Rb3ZnCl5 (I4/mcm)

The starting structure is that of Cs3ZnCl5 (I4/mcm), with Cs replaced by Rb.

How was it computed?
The geometry is from PBEsol (VASP, 450 eV cutoff) under symmetry constraints. Single-point runs followed with the hybrid HSE06@PBE (GPAW) and r2SCAN (VASP). Values from the machine-learned potential PET-OMat-S follow a separate relaxation.

Computing times, on virtual CPUs of a shared server
Method | k-points | One run
PBEsol (VASP) | 3×3×3 | not given
r2SCAN (VASP) | 3×3×3 | not given
HSE06@PBE (GPAW) | 2×2×2 | 5.9 min on 6 CPUs
PET-OMat-S | n/a | under 1 s on 1 CPU
One run is the wall time to compute the 18-atom cell from scratch, at fixed geometry with those k-points, plus any analysis of its bands, orbitals and charges, which differs between methods.

Where are the atoms?
The crystal is tetragonal (I4/mcm). Its primitive cell in fractional coordinates:
a, b, c = 9.337, 9.337, 9.337 Å; α, β, γ = 124.24°, 124.24°, 82.8°
Cl 0.9922 0.2024 0.5
Cl 0.7024 0.4922 0.5
Cl 0.0078 0.7976 0.5
Cl 0 0 0
Cl 0.2024 0.7024 0.2102
Cl 0.7976 0.2976 0.7898
Cl 0.4922 0.9922 0.7898
Cl 0.2976 0.5078 0.5
Cl 0.5078 0.0078 0.2102
Cl 0.5 0.5 0
Zn 0.75 0.25 0.5
Zn 0.25 0.75 0.5
Rb 0.162 0.662 0.8239
Rb 0.338 0.162 0.5
Rb 0.25 0.25 0
Rb 0.838 0.338 0.1761
Rb 0.75 0.75 0
Rb 0.662 0.838 0.5

Zn has 4 Cl at 2.25 Å.

What does the calculation predict?
Property | Method and value
Band gap (eV) | PBEsol gives 4.25, HSE06@PBE gives 5.74, r2SCAN gives 5.06
Formation energy (eV/atom) | PBEsol gives −1.761, PET-OMat-S gives −1.885
Volume per atom (Å³) | PBEsol gives 29.67, PET-OMat-S gives 32.51
Bulk modulus (GPa) | PET-OMat-S gives 12
Harmonic-mean electron mass (m_e) | PBEsol gives 0.421

In PBEsol the gap is nearly direct; the valence edge is mainly Cl p.

What is known of its stability?
At 0 K, PET-OMat-S finds no imaginary vibration at the zone centre.